Crystal record: C2H8AtN (C2/m)

C2H8AtN was modelled from C2H8IN (C2/m) by replacing I by At.

How was it computed?
VASP relaxed the cell in HSE06+D3, with PBE PAW potentials (H, C, N, At), a 520 eV cutoff, Gaussian smearing of 0.02 eV, 25% exact exchange screened at 0.2 1/Å, and energies, forces and stresses corrected to twice the k-points along each axis by r2SCAN's change. A copy was also relaxed with r2SCAN+D3(BJ) (our DFT code).

Computing times, on virtual CPUs of a shared AMD EPYC server
Method | k-points | One run
HSE06+D3 (VASP) | 3×3×3 | not given
r2SCAN+D3(BJ) (our DFT code) | 3×3×4 | 47 s on 1 CPU
r2SCAN+D4 (our DFT code) | 3×3×4 | 67 s on 1 CPU
ωB97X (VASP) | 2×2×2 | not given
HSE06+BSE (VASP) | 3×3×4 | not given
One run is the wall time to compute the 24-atom cell from scratch, at fixed geometry with those k-points, plus any analysis of its bands, orbitals and charges, which differs between methods. Semilocal runs correct the energies, forces and stresses of HSE06+D3 (VASP) for a coarse k-mesh, and a single run's time leaves them out. The time of a method with +BSE in its name includes its semilocal bands and screening, but not the run whose gap it borrows.

The formation energy's elemental references include diamond-cubic C. Spin-orbit coupling splits the 6p bands of At by 2 eV or more, so the gaps, masses and densities of states of a method without it are rough. HSE06+D3 (VASP): In tests on layered crystals, this functional mostly had a layer's own lattice within 1%, but put the layers 2 to 3% too far apart. The HSE06+D3 k-mesh is coarse, which can put its gap about 0.05 eV off.

Where are the atoms?
data_C2H8AtN
_symmetry_space_group_name_H-M 'C2/m'
_symmetry_Int_Tables_number 12
_cell_length_a 10.94
_cell_length_b 9.978
_cell_length_c 5.511
_cell_angle_alpha 90
_cell_angle_beta 109.05
_cell_angle_gamma 90
loop_
_atom_site_label
_atom_site_fract_x
_atom_site_fract_y
_atom_site_fract_z
H1 0.0653 0.1543 0.6299
H2 0.4992 0.1367 0.2274
H3 0.1428 0.3571 0.4992
H4 0.1127 0.2308 0.2568
C1 0.0688 0.2977 0.361
N1 0 0.2168 0.5
At1 0.7828 0 0.0349

What is known of its stability?
At 0 K, rVV10 in our DFT code finds no imaginary vibration at the zone centre.

What does the calculation predict?
Method | Band gap (eV) | Formation energy (eV/atom) | Volume per atom (Å³)
HSE06+D3 | 4.76 | n/a | 11.85
r2SCAN+D3(BJ) | 4.25 | −0.302 | 11.72

ωB97X typically makes a semiconductor's gap 4.2 eV too wide. The hybrid ωB97X in the program VASP disagrees on the band gap, giving 8.92 eV. Excitons were added by the Bethe-Salpeter equation (HSE06+BSE, in VASP), on PBEsol bands moved rigidly to the gap of HSE06+D3. In tests, such excitons' binding energies lay up to 35% above those of published calculations. The ions are held still. In a polar crystal their screening weakens the real binding, at times severalfold if it is well under 1 eV. The equation's k-mesh and limited bands can put its refractive index 5% off, or 10% near the absorption edge. HSE06's gap is often 1 to 3 eV too narrow in a wide-gap crystal, and about 1 eV in a thin film, which puts the excitons too low by as much, and an index up to 15% too high. In HSE06+BSE, the lowest direct exciton's binding energy is 0.96 eV, the lowest bright exciton's energy is 3.87 eV and the mean refractive index at 589 nm is 1.97. The binding energy counts from the smallest direct gap, and that exciton is bright.